Cubic Au4NBr from first principles

Au4NBr was modelled from H4NBr (P-43m) by replacing H by Au.

PBEsol: plane-wave DFT (VASP), gave the structure
G0W0@LDA: many-body GW (ABINIT), at the PBEsol geometry
PET-OMat-S: machine-learned potential, relaxed for itself
r2SCAN+rVV10: meta-GGA DFT (VASP), relaxed for itself

Computing times, on virtual CPUs of a shared server
Method | k-points | One run
PBEsol (VASP) | 4×4×4 | not given
r2SCAN+rVV10 (VASP) | 4×4×4 | not given
HSE06 (PySCF) | 2×2×2 | 41 min on 1 CPU
G0W0@LDA (ABINIT) | 2×2×2 | not given
PET-OMat-S | n/a | under 1 s on 1 CPU
One run is the wall time to compute the 6-atom cell from scratch, at fixed geometry with those k-points, plus any analysis of its bands, orbitals and charges, which differs between methods.

The G0W0@LDA gap is rough, as its k-mesh is coarse. The formation energy's elemental references include the Br2 molecule.

The crystal is cubic, P-43m (No. 215), with a = 5.096 Å. Its sites are Au 4e (0.225, 0.225, 0.775); N 1a (0, 0, 0); Br 1b (1/2, 1/2, 1/2).

At 0 K, PBEsol finds no imaginary vibration at the zone centre, though LDA in the program GPAW finds a vibration that is very soft or unstable. In PBEsol it is unstable against its elements.

Property | PBEsol | G0W0@LDA | PET-OMat-S | r2SCAN+rVV10
Band gap (eV) | 1.01 | 1.88 | n/a | 1.25
Formation energy (eV/atom) | 0.567 | n/a | 0.491 | 0.522
Volume per atom (Å³) | 22.05 | n/a | 23.38 | 22.43
Bulk modulus (GPa) | 78 | n/a | n/a | 76
Harmonic-mean electron mass (m_e) | 0.479 | n/a | n/a | 0.468
Harmonic-mean hole mass (m_e) | 0.35 | n/a | n/a | 0.42
Shear modulus (GPa) | 3 | n/a | n/a | 3

In PBEsol the gap is direct; the valence edge is mainly Au d and Au s. Local-orbital revPBE in the program SIESTA disagrees on the bulk modulus, giving 44 GPa.